CuFePt3Ni3 (P-4m2)

CuFePt3Ni3 was built from MnFePt3Ni3 (P-4m2; itself made from Ni3Fe by substitution) by replacing Mn by Cu.

How was it computed?
Structure relaxed by PBE in the program VASP. Relaxed separately: the machine-learned potential PET-OMat-S.

Computing times, on virtual CPUs of a shared server
Method | k-points | One run
PBE (VASP) | 10×10×5 | 3 min on 4 CPUs
PET-OMat-S | n/a | under 1 s on 1 CPU
One run is the wall time to compute the 8-atom cell from scratch, at fixed geometry with those k-points, plus any analysis of its bands, orbitals and charges, which differs between methods.

The density of states is a broadened average over interpolated bands, and can be 20% or more from the value at the Fermi level itself. Bulk CuFePt3Ni3 was computed with parallel spins. At its relaxed geometry under PBE, one antiparallel start ends within 15 meV per magnetic atom, so the true order is left open.

Where are the atoms?
The crystal is tetragonal (P-4m2). Its primitive cell in JSON:
{"lattice_angstrom": [[3.7211, 0.0, 0.0], [0.0, 3.7211, 0.0], [0.0, 0.0, 7.551]], "species": ["Cu", "Fe", "Ni", "Ni", "Ni", "Pt", "Pt", "Pt"], "fractional": [[0.0, 0.0, 0.0], [0.0, 0.0, 0.5], [0.0, 0.5, 0.263], [0.5, 0.5, 0.5], [0.5, 0.0, 0.737], [0.5, 0.5, 0.0], [0.5, 0.0, 0.2637], [0.0, 0.5, 0.7363]]}

What does the calculation predict?
Formation energy (eV/atom): PBE gives −0.146, PET-OMat-S gives −0.156
Spin moment per atom (μB): PBE gives 0.75
Volume per atom (Å³): PBE gives 13.07, PET-OMat-S gives 12.96
Bulk modulus (GPa): PET-OMat-S gives 188
Density of states at E_F (states/eV per atom): PBE gives 0.87

It has no band gap in PBE, and the states at the Fermi level are mainly Ni d and Pt d.

What is known of its stability?
At 0 K, PET-OMat-S finds no imaginary vibration in a supercell of 32 atoms.